Relaxed structures: YMn2Zn

In YMn2Zn, every Zn atom was replaced by Cu, Cd, In or Hg. Each began in the structure of YMn2Zn, and the atoms and the lattice relaxed within its symmetry.

YMn2Zn (R3m), spin-polarized, relaxed in BEEF-vdW (VASP):
{"group": "R3m", "cell": {"a": 3.975, "c": 15.188}, "sites": [["Mn", "3a", 0, 0, 0.4718], ["Mn", "3a", 0, 0, 0.7948], ["Y", "3a", 0, 0, 0.9981], ["Zn", "3a", 0, 0, 0.2013]]}

YMn2Cu (R3m), unstable to distortion according to a learned potential, relaxed in BEEF-vdW (VASP):
{"group": "R3m", "cell": {"a": 3.901, "c": 15.292}, "sites": [["Cu", "3a", 0, 0, 0.2036], ["Mn", "3a", 0, 0, 0.4706], ["Mn", "3a", 0, 0, 0.7962], ["Y", "3a", 0, 0, 0.9957]]}

YMn2Cu (R3m), unstable to distortion according to a learned potential, relaxed in r2SCAN (our DFT code):
{"group": "R3m", "cell": {"a": 3.851, "c": 15.346}, "sites": [["Cu", "3a", 0, 0, 0.7992], ["Mn", "3a", 0, 0, 0.2019], ["Mn", "3a", 0, 0, 0.5281], ["Y", "3a", 0, 0, 0.0048]]}

YMn2In (R3m), spin-polarized, relaxed in r2SCAN (our DFT code) (doubtful):
{"group": "R3m", "cell": {"a": 4.594, "c": 14.881}, "sites": [["In", "3a", 0, 0, 0.7909], ["Mn", "3a", 0, 0, 0.2101], ["Mn", "3a", 0, 0, 0.5296], ["Y", "3a", 0, 0, 0.0035]]}

YMn2Hg (R3m), spin-polarized, relaxed in BEEF-vdW (VASP) (doubtful):
{"group": "R3m", "cell": {"a": 4.277, "c": 15.605}, "sites": [["Hg", "3a", 0, 0, 0.7844], ["Mn", "3a", 0, 0, 0.2122], ["Mn", "3a", 0, 0, 0.5448], ["Y", "3a", 0, 0, 0.9927]]}

YMn2Cu (R3m), held on the lattice of YMn2Zn, spin-polarized, relaxed in PBEsol (our DFT code) (doubtful):
{"group": "R3m", "cell": {"a": 3.908, "c": 15.019}, "sites": [["Cu", "3a", 0, 0, 0.8], ["Mn", "3a", 0, 0, 0.2021], ["Mn", "3a", 0, 0, 0.5263], ["Y", "3a", 0, 0, 0.0057]]}

YMn2Cu (R3m), held on the lattice of YMn2Zn, spin-polarized, relaxed in BEEF-vdW (VASP):
{"group": "R3m", "cell": {"a": 3.974, "c": 15.201}, "sites": [["Cu", "3a", 0, 0, 0.2016], ["Mn", "3a", 0, 0, 0.4715], ["Mn", "3a", 0, 0, 0.7972], ["Y", "3a", 0, 0, 0.9958]]}
